Relaxed structures: Ba5Ga5Sn

In Ba5Ga5Sn, one Ga atom in 20 (3-fold site) was replaced by Si, Hg or Pb. All runs used one cell of 44 atoms, in which the atoms and the lattice relaxed.

Si substituting for Ga (3-fold site) in Ba5Ga5Sn (P-6m2), 1 in 20, relaxed in r2SCAN:
{"group": "P3m1", "cell": {"a": 11.99, "c": 10.977}, "sites": [["Ba", "1a", 0, 0, 0.3298], ["Ba", "1a", 0, 0, 0.666], ["Ba", "1b", "1/3", "2/3", 0.203], ["Ba", "1b", "1/3", "2/3", 0.7962], ["Ba", "1c", "2/3", "1/3", 0.0046], ["Ba", "3d", 0.001, 0.5005, 0.6708], ["Ba", "3d", 0.1661, 0.3322, 0.9995], ["Ba", "3d", 0.3334, 0.1667, 0.7952], ["Ba", "3d", 0.3347, 0.1673, 0.2056], ["Ba", "3d", 0.5002, 0.0003, 0.3296], ["Ga", "1c", "2/3", "1/3", 0.6779], ["Ga", "3d", 0.1663, 0.3326, 0.3288], ["Ga", "3d", 0.1665, 0.333, 0.6689], ["Ga", "3d", 0.2576, 0.5152, 0.4993], ["Ga", "3d", 0.4887, 0.2444, 0.5022], ["Ga", "6e", 0.2604, 0.0165, 0.4983], ["Si", "1c", "2/3", "1/3", 0.3333], ["Sn", "1a", 0, 0, 0.9979], ["Sn", "3d", 0.001, 0.5005, 0.0008]]}

Si substituting for Ga (3-fold site) in Ba5Ga5Sn (P-6m2), 1 in 20, relaxed in PBEsol:
{"group": "P3m1", "cell": {"a": 11.807, "c": 10.78}, "sites": [["Ba", "1a", 0, 0, 0.9945], ["Ba", "1b", "1/3", "2/3", 0.334], ["Ba", "1b", "1/3", "2/3", 0.6711], ["Ba", "1c", "2/3", "1/3", 0.2028], ["Ba", "1c", "2/3", "1/3", 0.7985], ["Ba", "3d", 0.0014, 0.5007, 0.0005], ["Ba", "3d", 0.165, 0.3299, 0.7955], ["Ba", "3d", 0.1665, 0.333, 0.2034], ["Ba", "3d", 0.3327, 0.1663, 0.6701], ["Ba", "3d", 0.3343, 0.1671, 0.3294], ["Ga", "1a", 0, 0, 0.3165], ["Ga", "3d", 0.0001, 0.5, 0.3254], ["Ga", "3d", 0.0001, 0.5, 0.6769], ["Ga", "3d", 0.0882, 0.1765, 0.4979], ["Ga", "3d", 0.5903, 0.1806, 0.5007], ["Ga", "6e", 0.0894, 0.408, 0.5016], ["Si", "1a", 0, 0, 0.6726], ["Sn", "1b", "1/3", "2/3", 0.0028], ["Sn", "3d", 0.3344, 0.1672, 0.9993]]}

Hg substituting for Ga (3-fold site) in Ba5Ga5Sn (P-6m2), 1 in 20, relaxed in r2SCAN:
{"group": "P3m1", "cell": {"a": 12.065, "c": 10.957}, "sites": [["Ba", "1a", 0, 0, 0.0031], ["Ba", "1b", "1/3", "2/3", 0.3329], ["Ba", "1b", "1/3", "2/3", 0.6696], ["Ba", "1c", "2/3", "1/3", 0.2063], ["Ba", "1c", "2/3", "1/3", 0.7934], ["Ba", "3d", 0.1696, 0.3391, 0.7962], ["Ba", "3d", 0.1723, 0.3446, 0.2008], ["Ba", "3d", 0.3302, 0.1651, 0.3317], ["Ba", "3d", 0.3357, 0.1678, 0.6688], ["Ba", "3d", 0.5015, 0.0031, 0.999], ["Ga", "1a", 0, 0, 0.3445], ["Ga", "3d", 0.0973, 0.1947, 0.4982], ["Ga", "3d", 0.5001, 0.0003, 0.6715], ["Ga", "3d", 0.5002, 0.0003, 0.327], ["Ga", "3d", 0.5909, 0.1818, 0.4992], ["Ga", "6e", 0.0911, 0.4125, 0.4994], ["Hg", "1a", 0, 0, 0.6744], ["Sn", "1b", "1/3", "2/3", 0.0003], ["Sn", "3d", 0.3318, 0.1659, 0.0007]]}

Hg substituting for Ga (3-fold site) in Ba5Ga5Sn (P-6m2), 1 in 20, relaxed in PBEsol:
{"group": "P3m1", "cell": {"a": 11.881, "c": 10.757}, "sites": [["Ba", "1a", 0, 0, 0.0047], ["Ba", "1b", "1/3", "2/3", 0.3328], ["Ba", "1b", "1/3", "2/3", 0.669], ["Ba", "1c", "2/3", "1/3", 0.2031], ["Ba", "1c", "2/3", "1/3", 0.7956], ["Ba", "3d", 0.1681, 0.3363, 0.7976], ["Ba", "3d", 0.1709, 0.3419, 0.2001], ["Ba", "3d", 0.3309, 0.1654, 0.3322], ["Ba", "3d", 0.3363, 0.1682, 0.6686], ["Ba", "3d", 0.501, 0.0021, 0.999], ["Ga", "1a", 0, 0, 0.3316], ["Ga", "3d", 0, 0.5, 0.3233], ["Ga", "3d", 0.0001, 0.5, 0.6756], ["Ga", "3d", 0.0942, 0.1884, 0.4978], ["Ga", "3d", 0.5905, 0.181, 0.4992], ["Ga", "6e", 0.0906, 0.4113, 0.4996], ["Hg", "1a", 0, 0, 0.6829], ["Sn", "1b", "1/3", "2/3", 0.9998], ["Sn", "3d", 0.3331, 0.1666, 0.001]]}

Pb substituting for Ga (3-fold site) in Ba5Ga5Sn (P-6m2), 1 in 20, relaxed in r2SCAN:
{"group": "P3m1", "cell": {"a": 12.057, "c": 11.01}, "sites": [["Ba", "1a", 0, 0, 0.0077], ["Ba", "1b", "1/3", "2/3", 0.3326], ["Ba", "1b", "1/3", "2/3", 0.6658], ["Ba", "1c", "2/3", "1/3", 0.2043], ["Ba", "1c", "2/3", "1/3", 0.7987], ["Ba", "3d", 0.0003, 0.5001, 0.001], ["Ba", "3d", 0.168, 0.3359, 0.2047], ["Ba", "3d", 0.1705, 0.341, 0.7951], ["Ba", "3d", 0.3335, 0.1668, 0.3292], ["Ba", "3d", 0.338, 0.169, 0.6704], ["Ga", "1a", 0, 0, 0.3284], ["Ga", "3d", 0.001, 0.5005, 0.33], ["Ga", "3d", 0.0014, 0.5007, 0.6698], ["Ga", "3d", 0.0944, 0.1887, 0.4925], ["Ga", "3d", 0.5909, 0.1817, 0.4993], ["Ga", "6e", 0.0891, 0.4076, 0.5003], ["Pb", "1a", 0, 0, 0.686], ["Sn", "1b", "1/3", "2/3", 0.9997], ["Sn", "3d", 0.3356, 0.1678, 0.9996]]}

Pb substituting for Ga (3-fold site) in Ba5Ga5Sn (P-6m2), 1 in 20, relaxed in PBEsol:
{"group": "P3m1", "cell": {"a": 11.867, "c": 10.824}, "sites": [["Ba", "1a", 0, 0, 0.2005], ["Ba", "1a", 0, 0, 0.7966], ["Ba", "1b", "1/3", "2/3", 0.3342], ["Ba", "1b", "1/3", "2/3", 0.6685], ["Ba", "1c", "2/3", "1/3", 0.9909], ["Ba", "3d", 0.0022, 0.5011, 0.7968], ["Ba", "3d", 0.0087, 0.5043, 0.203], ["Ba", "3d", 0.1666, 0.3332, 0.9992], ["Ba", "3d", 0.3287, 0.1643, 0.33], ["Ba", "3d", 0.3329, 0.1665, 0.6705], ["Ga", "1c", "2/3", "1/3", 0.6767], ["Ga", "3d", 0.0765, 0.1529, 0.5008], ["Ga", "3d", 0.1669, 0.3338, 0.676], ["Ga", "3d", 0.167, 0.334, 0.3243], ["Ga", "3d", 0.5735, 0.1471, 0.507], ["Ga", "6e", 0.0762, 0.4224, 0.4998], ["Pb", "1c", "2/3", "1/3", 0.3082], ["Sn", "1b", "1/3", "2/3", 0.001], ["Sn", "3d", 0.3317, 0.1658, 0.0006]]}
